Relaxed structures: MgZnGa

Films of MgZnGa were cut with (001), (010), (100) or (110) faces. Each has the bulk's composition, and bare surfaces. Indices refer to the conventional cell of the ordered crystal (C2/m). The in-plane lattice was held at the bulk's, and all atoms relaxed.

The (001) surface of MgZnGa (C2/m), 14.8 Å film, relaxed in r2SCAN:
18
Lattice="4.2397 0 0 -2.1199 4.9349 0 0 0 25.774" pbc="T T F"
Ga 0 4.154 6.4
Mg 0 1.149 6.568
Zn 2.12 3.098 7.157
Zn 2.12 0.969 8.514
Mg 0 2.815 9.337
Ga 2.12 4.838 9.256
Mg 2.12 0.559 11.405
Ga 2.12 3.43 11.354
Zn 0 2.497 12.36
Zn 0 0.193 13.414
Mg 2.12 2.132 14.369
Ga 0 4.195 14.42
Mg 2.12 4.81 16.437
Ga 0 2.787 16.518
Zn 2.12 1.721 17.26
Zn 0 4.528 18.617
Mg 0 1.542 19.206
Ga 2.12 3.472 19.374

The (001) surface of MgZnGa (C2/m), 14.8 Å film, relaxed in PBEsol:
18
Lattice="4.2506 0 0 -2.1253 4.9828 0 0 0 25.774" pbc="T T F"
Ga 0 4.249 6.499
Mg 0 1.218 6.623
Zn 2.125 3.157 7.233
Zn 2.125 1.025 8.57
Ga 2.125 4.9 9.292
Mg 0 2.859 9.395
Mg 2.125 0.579 11.427
Ga 2.125 3.483 11.403
Zn 0 2.495 12.347
Zn 0 0.221 13.427
Mg 2.125 2.138 14.347
Ga 0 4.217 14.371
Mg 2.125 4.841 16.379
Ga 0 2.8 16.482
Zn 2.125 1.692 17.204
Zn 0 4.542 18.541
Mg 0 1.499 19.151
Ga 2.125 3.451 19.275

The (010) surface of MgZnGa (C2/m), 8.5 Å film, relaxed in r2SCAN:
24
Lattice="7.546 -0.0713 0 -0.1029 6.5532 0 0 0 19.3881" pbc="T T F"
Ga 6.283 0.28 6.273
Ga 1.16 6.201 6.273
Zn 6.263 2.867 6.407
Zn 1.18 3.615 6.407
Mg 3.432 1.595 6.561
Mg 4.011 4.887 6.561
Mg 0.337 1.598 8.547
Mg 7.106 4.884 8.547
Zn 5.012 0.261 8.586
Ga 4.983 2.92 8.629
Ga 2.46 3.562 8.629
Zn 2.432 6.221 8.586
Ga 6.285 0.25 10.759
Mg 3.384 1.643 10.841
Zn 6.256 2.908 10.802
Zn 1.187 3.574 10.802
Mg 4.059 4.839 10.841
Ga 1.159 6.232 10.759
Mg 0.289 1.646 12.828
Mg 7.154 4.836 12.828
Zn 5.005 0.303 12.981
Zn 2.439 6.179 12.981
Ga 4.985 2.889 13.115
Ga 2.458 3.593 13.115

The (010) surface of MgZnGa (C2/m), 8.5 Å film, relaxed in PBEsol:
24
Lattice="7.5553 0.0292 0 -0.0163 6.4883 0 0 0 19.3881" pbc="T T F"
Ga 6.283 0.359 6.275
Ga 1.256 6.159 6.275
Zn 6.309 2.967 6.367
Zn 1.23 3.551 6.367
Mg 3.463 1.632 6.521
Mg 4.076 4.885 6.521
Zn 5.014 0.29 8.583
Mg 0.339 1.601 8.555
Ga 5.045 2.95 8.618
Ga 2.493 3.568 8.618
Mg 7.199 4.916 8.555
Zn 2.525 6.228 8.583
Ga 6.279 0.338 10.77
Mg 3.43 1.658 10.833
Zn 6.31 2.998 10.805
Zn 1.229 3.519 10.805
Mg 4.109 4.86 10.833
Ga 1.26 6.179 10.77
Mg 0.306 1.627 12.867
Mg 7.233 4.891 12.867
Zn 5.015 0.321 13.021
Zn 2.524 6.196 13.021
Ga 5.042 2.929 13.113
Ga 2.497 3.588 13.113

The (100) surface of MgZnGa (C2/m), 11.3 Å film, relaxed in r2SCAN:
18
Lattice="4.2397 0 0 0 6.5541 0 0 0 23.6151" pbc="T T F"
Mg 0 4.914 6.841
Ga 2.12 0.338 7.307
Zn 2.12 2.923 7.26
Ga 0 2.776 8.589
Zn 0 0.248 8.813
Mg 2.12 4.896 9.503
Mg 2.12 1.574 10.299
Ga 0 3.555 11.025
Zn 0 6.2 11.252
Zn 2.12 3.704 12.363
Ga 2.12 6.349 12.59
Mg 0 1.776 13.316
Mg 0 5.008 14.112
Zn 2.12 3.102 14.802
Ga 2.12 0.574 15.026
Ga 0 3.012 16.308
Zn 0 0.427 16.355
Mg 2.12 4.99 16.774

The (100) surface of MgZnGa (C2/m), 11.3 Å film, relaxed in PBEsol:
18
Lattice="4.2506 0 0 0 6.4883 0 0 0 23.6151" pbc="T T F"
Mg 0 4.946 6.826
Zn 2.125 3.032 7.228
Ga 2.125 0.447 7.346
Ga 0 2.766 8.545
Zn 0 0.262 8.856
Mg 2.125 4.879 9.511
Mg 2.125 1.572 10.316
Ga 0 3.518 11.004
Zn 0 6.147 11.273
Zn 2.125 3.658 12.342
Ga 2.125 6.286 12.611
Mg 0 1.744 13.299
Mg 0 4.926 14.104
Zn 2.125 3.055 14.76
Ga 2.125 0.55 15.07
Ga 0 2.87 16.269
Zn 0 0.285 16.387
Mg 2.125 4.858 16.79

The (110) surface of MgZnGa (C2/m), 11.1 Å film, relaxed in r2SCAN:
18
Lattice="5.371 0.0185 0 -1.5061 5.2747 0 0 0 22.9329" pbc="T T F"
Zn 1.509 2.507 6.407
Ga 0.139 0.465 6.473
Mg 1.349 5.197 7.497
Mg 4.228 2.988 7.684
Ga 1.636 2.377 8.921
Zn 0.037 0.342 9.033
Ga 0.3 4.181 10.144
Zn 3.35 1.108 10.267
Mg 3.041 3.89 11.275
Mg 0.62 1.618 11.657
Zn 0.311 4.4 12.666
Ga 3.361 1.327 12.788
Zn 3.624 5.167 13.9
Ga 2.025 3.131 14.012
Mg -0.567 2.52 15.249
Mg 2.312 0.311 15.436
Zn 2.152 3.002 16.526
Ga 3.522 5.043 16.46

The (110) surface of MgZnGa (C2/m), 11.1 Å film, relaxed in PBEsol:
18
Lattice="5.4171 0.006 0 -1.5311 5.1899 0 0 0 22.9329" pbc="T T F"
Zn 1.574 2.445 6.418
Ga 0.132 0.418 6.455
Mg 1.354 5.103 7.515
Mg 4.27 2.905 7.72
Ga 1.633 2.365 8.94
Zn 0.028 0.331 9.02
Zn 3.413 1.142 10.229
Ga 0.282 4.16 10.177
Mg 3.045 3.838 11.283
Mg 0.635 1.57 11.65
Zn 0.266 4.266 12.704
Ga 3.398 1.248 12.756
Zn 3.652 5.077 13.913
Ga 2.047 3.043 13.993
Mg -0.59 2.503 15.213
Mg 2.326 0.305 15.418
Zn 2.106 2.963 16.515
Ga 3.548 4.989 16.478
